Relaxed structures: CdZnTe2

Films of CdZnTe2 were cut with (010) or (110) faces. Each has the bulk's composition, and bare surfaces. Indices refer to the conventional cell of the ordered crystal (Pmc21). On the hexagonal axes of the simpler crystal in which Zn and Cd aren't told apart, (010) is of the type {10-10} and (110) is of the type {10-10}. The in-plane lattice was held at the bulk's, and all atoms relaxed.

CdZnTe2 (Pmc21), relaxed in HSE06 (VASP):
{"group": "Pmc2_1", "cell": {"a": 4.466, "b": 7.788, "c": 7.365}, "sites": [["Cd", "2a", 0, 0.1701, 0.5022], ["Te", "2a", 0, 0.1779, 0.8874], ["Te", "2b", 0.5, 0.3474, 0.3614], ["Zn", "2b", 0.5, 0.3368, 0.999]]}

CdZnTe2 (Pmc21), relaxed in SOGGA (VASP):
{"group": "Pmc2_1", "cell": {"a": 4.397, "b": 7.665, "c": 7.257}, "sites": [["Cd", "2a", 0, 0.1705, 0.503], ["Te", "2a", 0, 0.1782, 0.8882], ["Te", "2b", 0.5, 0.3481, 0.3602], ["Zn", "2b", 0.5, 0.3369, 0.9985]]}

The (010) surface of CdZnTe2 (Pmc21), 7.7 Å film, relaxed in HSE06 (VASP):
8
Lattice="7.3658 0 0 0 4.4659 0 0 0 18.0777" pbc="T T F"
Te 6.564 0 6.246
Cd 4.002 0 7.153
Zn 7.152 2.233 7.585
Te 2.538 2.233 7.938
Te 6.221 2.233 10.14
Zn 3.469 2.233 10.493
Cd 0.319 0 10.925
Te 2.881 0 11.832

The (010) surface of CdZnTe2 (Pmc21), 7.7 Å film, relaxed in PBEsol (VASP):
8
Lattice="7.2891 0 0 0 4.4152 0 0 0 18.0777" pbc="T T F"
Te 6.514 0 6.271
Cd 3.978 0 7.203
Zn 7.061 2.208 7.621
Te 2.491 2.208 7.948
Te 6.136 2.208 10.129
Zn 3.416 2.208 10.457
Cd 0.334 0 10.875
Te 2.87 0 11.807

The (010) surface of CdZnTe2 (Pmc21), 7.7 Å film, relaxed in r2SCAN (VASP):
8
Lattice="7.3531 0 0 0 4.4514 0 0 0 18.0777" pbc="T T F"
Te 6.566 0 6.264
Cd 4.007 0 7.175
Zn 7.13 2.226 7.612
Te 2.518 2.226 7.934
Te 6.195 2.226 10.143
Zn 3.453 2.226 10.466
Cd 0.33 0 10.902
Te 2.89 0 11.814

The (010) surface of CdZnTe2 (Pmc21), 7.7 Å film, relaxed in SOGGA (VASP):
8
Lattice="7.2572 0 0 0 4.3965 0 0 0 18.0777" pbc="T T F"
Te 6.487 0 6.27
Cd 3.975 0 7.246
Zn 7.022 2.198 7.621
Te 2.472 2.198 7.963
Te 6.101 2.198 10.115
Zn 3.394 2.198 10.457
Cd 0.347 0 10.832
Te 2.859 0 11.808

The (110) surface of CdZnTe2 (Pmc21), 7.7 Å film, relaxed in HSE06 (VASP):
16
Lattice="7.3658 0 0 0 8.9769 0 0 0 18.1965" pbc="T T F"
Te 2.897 3.428 6.269
Te 2.658 7.735 6.265
Cd 0.324 3.36 7.146
Zn 0.297 7.799 7.217
Zn 3.469 5.621 7.629
Cd 3.481 1.053 7.672
Te 6.248 5.67 7.773
Te 6.406 1.004 7.962
Te 2.723 5.666 10.234
Te 2.565 1 10.424
Cd 7.164 5.617 10.525
Zn 7.151 1.049 10.567
Zn 3.98 7.848 10.98
Cd 4.007 3.31 11.051
Te 6.58 3.242 11.928
Te 6.341 7.912 11.932

The (110) surface of CdZnTe2 (Pmc21), 7.7 Å film, relaxed in PBEsol (VASP):
16
Lattice="7.2891 0 0 0 8.8717 0 0 0 18.1965" pbc="T T F"
Te 2.889 3.39 6.303
Te 2.642 7.645 6.291
Cd 0.338 3.32 7.199
Zn 0.309 7.706 7.257
Cd 3.427 1.04 7.729
Zn 3.419 5.558 7.669
Te 6.162 5.609 7.758
Te 6.326 0.987 7.971
Te 2.681 5.605 10.225
Te 2.517 0.983 10.438
Zn 7.064 1.034 10.528
Cd 7.071 5.551 10.467
Zn 3.953 7.757 10.94
Cd 3.983 3.272 10.997
Te 6.534 3.202 11.894
Te 6.287 7.818 11.905

The (110) surface of CdZnTe2 (Pmc21), 7.7 Å film, relaxed in r2SCAN (VASP):
16
Lattice="7.3531 0 0 0 8.9534 0 0 0 18.1965" pbc="T T F"
Te 2.911 3.427 6.285
Te 2.643 7.722 6.281
Cd 0.341 3.361 7.175
Zn 0.297 7.796 7.245
Zn 3.463 5.619 7.637
Cd 3.463 1.054 7.71
Te 6.227 5.674 7.74
Te 6.392 1.008 7.973
Te 2.715 5.644 10.224
Te 2.55 0.979 10.457
Cd 7.139 5.599 10.486
Zn 7.14 1.033 10.559
Cd 4.017 3.291 11.021
Zn 3.974 7.81 10.952
Te 6.587 3.225 11.911
Te 6.319 7.884 11.915

The (110) surface of CdZnTe2 (Pmc21), 7.7 Å film, relaxed in SOGGA (VASP):
16
Lattice="7.2572 0 0 0 8.8365 0 0 0 18.1965" pbc="T T F"
Te 2.882 3.373 6.313
Te 2.635 7.617 6.295
Cd 0.346 3.304 7.232
Zn 0.317 7.672 7.283
Cd 3.403 1.033 7.746
Zn 3.396 5.537 7.675
Te 6.128 5.585 7.757
Te 6.292 0.979 7.98
Te 2.664 5.587 10.217
Te 2.5 0.981 10.439
Zn 7.025 1.028 10.522
Cd 7.031 5.532 10.451
Zn 3.946 7.73 10.913
Cd 3.975 3.262 10.965
Te 6.51 3.193 11.884
Te 6.263 7.786 11.901
